Relaxed structures: TaWSe4

In TaWSe4, one Se atom in 16 (next to 3 W) was replaced by P, S or As. All runs used one cell of 24 atoms, in which the atoms and the lattice relaxed.

S substituting for Se (next to 3 W) in TaWSe4 (P-6m2), 1 in 16, relaxed in PBE+D3(BJ) (VASP):
{"group": "P3m1", "cell": {"a": 6.689, "c": 12.668}, "sites": [["S", "1a", 0, 0, 0.6196], ["Se", "1a", 0, 0, 0.3677], ["Se", "1c", "2/3", "1/3", 0.1346], ["Se", "1c", "2/3", "1/3", 0.865], ["Se", "3d", 0.0002, 0.5001, 0.6325], ["Se", "3d", 0.0006, 0.5003, 0.3708], ["Se", "3d", 0.1664, 0.3329, 0.8647], ["Se", "3d", 0.1667, 0.3335, 0.1348], ["Ta", "1a", 0, 0, 0.9999], ["Ta", "3d", 0.0005, 0.5003, 0.9997], ["W", "1c", "2/3", "1/3", 0.5015], ["W", "3d", 0.1646, 0.3291, 0.5015]]}

As substituting for Se (next to 3 W) in TaWSe4 (P-6m2), 1 in 16, relaxed in PBE+D3(BJ) (VASP):
{"group": "P3m1", "cell": {"a": 6.715, "c": 12.562}, "sites": [["As", "1a", 0, 0, 0.6339], ["Se", "1a", 0, 0, 0.369], ["Se", "1c", "2/3", "1/3", 0.1337], ["Se", "1c", "2/3", "1/3", 0.8638], ["Se", "3d", 0.0006, 0.5003, 0.6321], ["Se", "3d", 0.1654, 0.3308, 0.863], ["Se", "3d", 0.1669, 0.3338, 0.1352], ["Se", "3d", 0.5006, 0.0013, 0.3693], ["Ta", "1a", 0, 0, 0.0004], ["Ta", "3d", 0.0019, 0.501, 0.9987], ["W", "1c", "2/3", "1/3", 0.501], ["W", "3d", 0.1659, 0.3317, 0.5011]]}
